Relaxed structures: Hf2Ge

A uniaxial stress strained Hf2Ge along [100]. Positive strain is tensile. The atoms and the rest of the lattice relaxed, so that the only stress is the imposed one.

Hf2Ge (I4/mcm), relaxed in rev-vdW-DF2 (VASP):
{"group": "I4/mcm", "cell": {"a": 6.587, "c": 5.269}, "sites": [["Ge", "4a", 0, 0, 0.25], ["Hf", "8h", 0.1549, 0.3451, 0.5]]}

Hf2Ge (I4/mcm), relaxed in HISS+SOC (our DFT code):
{"group": "I4/mcm", "cell": {"a": 6.618, "c": 5.245}, "sites": [["Ge", "4a", 0, 0, 0.25], ["Hf", "8h", 0.1549, 0.3451, 0.5]]}

Hf2Ge (I4/mcm), +1.5% uniaxial strain along [100], relaxed in r2SCAN (our DFT code):
{"group": "Ibam", "cell": {"a": 6.582, "b": 6.706, "c": 5.262}, "sites": [["Ge", "4a", 0, 0, 0.25], ["Hf", "8j", 0.1542, 0.3442, 0.5]]}

Hf2Ge (I4/mcm), +1.5% uniaxial strain along [100], relaxed in PBEsol (our DFT code):
{"group": "Ibam", "cell": {"a": 6.528, "b": 6.654, "c": 5.23}, "sites": [["Ge", "4a", 0, 0, 0.25], ["Hf", "8j", 0.1543, 0.344, 0.5]]}

Hf2Ge (I4/mcm), +1.5% uniaxial strain along [100], relaxed in rev-vdW-DF2 (VASP):
{"group": "Ibam", "cell": {"a": 6.559, "b": 6.685, "c": 5.254}, "sites": [["Ge", "4a", 0, 0, 0.25], ["Hf", "8j", 0.154, 0.3443, 0.5]]}

Hf2Ge (I4/mcm), +1.5% uniaxial strain along [100], relaxed in r2SCAN+SOC (our DFT code):
{"group": "Ibam", "cell": {"a": 6.577, "b": 6.701, "c": 5.259}, "sites": [["Ge", "4a", 0, 0, 0.25], ["Hf", "8j", 0.1543, 0.3441, 0.5]]}

Hf2Ge (I4/mcm), +1.5% uniaxial strain along [100], relaxed in MS0 (VASP):
{"group": "Ibam", "cell": {"a": 6.534, "b": 6.66, "c": 5.213}, "sites": [["Ge", "4a", 0, 0, 0.25], ["Hf", "8j", 0.1538, 0.3445, 0.5]]}

Hf2Ge (I4/mcm), +1.5% uniaxial strain along [100], relaxed in HSE06 (our DFT code):
{"group": "Ibam", "cell": {"a": 6.612, "b": 6.733, "c": 5.252}, "sites": [["Ge", "4a", 0, 0, 0.25], ["Hf", "8j", 0.1537, 0.3445, 0.5]]}

Hf2Ge (I4/mcm), +3% uniaxial strain along [100], relaxed in r2SCAN (our DFT code):
{"group": "Ibam", "cell": {"a": 6.558, "b": 6.806, "c": 5.248}, "sites": [["Ge", "4a", 0, 0, 0.25], ["Hf", "8j", 0.1534, 0.3436, 0.5]]}

Hf2Ge (I4/mcm), +3% uniaxial strain along [100], relaxed in PBEsol (our DFT code):
{"group": "Ibam", "cell": {"a": 6.502, "b": 6.752, "c": 5.216}, "sites": [["Ge", "4a", 0, 0, 0.25], ["Hf", "8j", 0.1534, 0.3433, 0.5]]}

Hf2Ge (I4/mcm), +3% uniaxial strain along [100], relaxed in rev-vdW-DF2 (VASP):
{"group": "Ibam", "cell": {"a": 6.532, "b": 6.784, "c": 5.241}, "sites": [["Ge", "4a", 0, 0, 0.25], ["Hf", "8j", 0.1531, 0.3436, 0.5]]}

Hf2Ge (I4/mcm), +3% uniaxial strain along [100], relaxed in r2SCAN+SOC (our DFT code):
{"group": "Ibam", "cell": {"a": 6.553, "b": 6.8, "c": 5.245}, "sites": [["Ge", "4a", 0, 0, 0.25], ["Hf", "8j", 0.1535, 0.3435, 0.5]]}

Hf2Ge (I4/mcm), +3% uniaxial strain along [100], relaxed in MS0 (VASP):
{"group": "Ibam", "cell": {"a": 6.507, "b": 6.758, "c": 5.201}, "sites": [["Ge", "4a", 0, 0, 0.25], ["Hf", "8j", 0.153, 0.3438, 0.5]]}

Hf2Ge (I4/mcm), +3% uniaxial strain along [100], relaxed in HSE06 (our DFT code):
{"group": "Ibam", "cell": {"a": 6.587, "b": 6.833, "c": 5.238}, "sites": [["Ge", "4a", 0, 0, 0.25], ["Hf", "8j", 0.1528, 0.3439, 0.5]]}

Hf2Ge (I4/mcm), +4.5% uniaxial strain along [100], relaxed in r2SCAN (our DFT code):
{"group": "Ibam", "cell": {"a": 6.535, "b": 6.905, "c": 5.235}, "sites": [["Ge", "4a", 0, 0, 0.25], ["Hf", "8j", 0.1526, 0.343, 0.5]]}

Hf2Ge (I4/mcm), +4.5% uniaxial strain along [100], relaxed in PBEsol (our DFT code):
{"group": "Ibam", "cell": {"a": 6.477, "b": 6.85, "c": 5.203}, "sites": [["Ge", "4a", 0, 0, 0.25], ["Hf", "8j", 0.1526, 0.3426, 0.5]]}

Hf2Ge (I4/mcm), +4.5% uniaxial strain along [100], relaxed in rev-vdW-DF2 (VASP):
{"group": "Ibam", "cell": {"a": 6.506, "b": 6.883, "c": 5.228}, "sites": [["Ge", "4a", 0, 0, 0.25], ["Hf", "8j", 0.1523, 0.343, 0.5]]}

Hf2Ge (I4/mcm), +4.5% uniaxial strain along [100], relaxed in r2SCAN+SOC (our DFT code):
{"group": "Ibam", "cell": {"a": 6.529, "b": 6.9, "c": 5.232}, "sites": [["Ge", "4a", 0, 0, 0.25], ["Hf", "8j", 0.1527, 0.3429, 0.5]]}

Hf2Ge (I4/mcm), +4.5% uniaxial strain along [100], relaxed in MS0 (VASP):
{"group": "Ibam", "cell": {"a": 6.479, "b": 6.856, "c": 5.191}, "sites": [["Ge", "4a", 0, 0, 0.25], ["Hf", "8j", 0.1521, 0.343, 0.5]]}

Hf2Ge (I4/mcm), +4.5% uniaxial strain along [100], relaxed in HSE06 (our DFT code):
{"group": "Ibam", "cell": {"a": 6.563, "b": 6.932, "c": 5.226}, "sites": [["Ge", "4a", 0, 0, 0.25], ["Hf", "8j", 0.152, 0.3433, 0.5]]}

Hf2Ge (I4/mcm), +4.5% uniaxial strain along [100], relaxed in HISS+SOC (our DFT code):
{"group": "Ibam", "cell": {"a": 6.547, "b": 6.916, "c": 5.204}, "sites": [["Ge", "4a", 0, 0, 0.25], ["Hf", "8j", 0.1522, 0.3433, 0.5]]}

Hf2Ge (I4/mcm), +4.5% uniaxial strain along [100], other dimensions held, relaxed in r2SCAN (our DFT code):
{"group": "Ibam", "cell": {"a": 6.607, "b": 6.905, "c": 5.276}, "sites": [["Ge", "4a", 0, 0, 0.25], ["Hf", "8j", 0.1532, 0.3434, 0.5]]}

Hf2Ge (I4/mcm), +4.5% uniaxial strain along [100], other dimensions held, relaxed in PBEsol (our DFT code):
{"group": "Ibam", "cell": {"a": 6.555, "b": 6.85, "c": 5.245}, "sites": [["Ge", "4a", 0, 0, 0.25], ["Hf", "8j", 0.1531, 0.3432, 0.5]]}

Hf2Ge (I4/mcm), +4.5% uniaxial strain along [100], other dimensions held, relaxed in rev-vdW-DF2 (VASP):
{"group": "Ibam", "cell": {"a": 6.587, "b": 6.883, "c": 5.269}, "sites": [["Ge", "4a", 0, 0, 0.25], ["Hf", "8j", 0.1529, 0.3436, 0.5]]}

Hf2Ge (I4/mcm), +4.5% uniaxial strain along [100], other dimensions held, relaxed in r2SCAN+SOC (our DFT code):
{"group": "Ibam", "cell": {"a": 6.602, "b": 6.9, "c": 5.273}, "sites": [["Ge", "4a", 0, 0, 0.25], ["Hf", "8j", 0.1532, 0.3434, 0.5]]}

Hf2Ge (I4/mcm), +4.5% uniaxial strain along [100], other dimensions held, relaxed in MS0 (VASP):
{"group": "Ibam", "cell": {"a": 6.561, "b": 6.856, "c": 5.227}, "sites": [["Ge", "4a", 0, 0, 0.25], ["Hf", "8j", 0.1527, 0.3437, 0.5]]}

Hf2Ge (I4/mcm), +4.5% uniaxial strain along [100], other dimensions held, relaxed in HSE06 (our DFT code):
{"group": "Ibam", "cell": {"a": 6.634, "b": 6.932, "c": 5.273}, "sites": [["Ge", "4a", 0, 0, 0.25], ["Hf", "8j", 0.1525, 0.3437, 0.5]]}
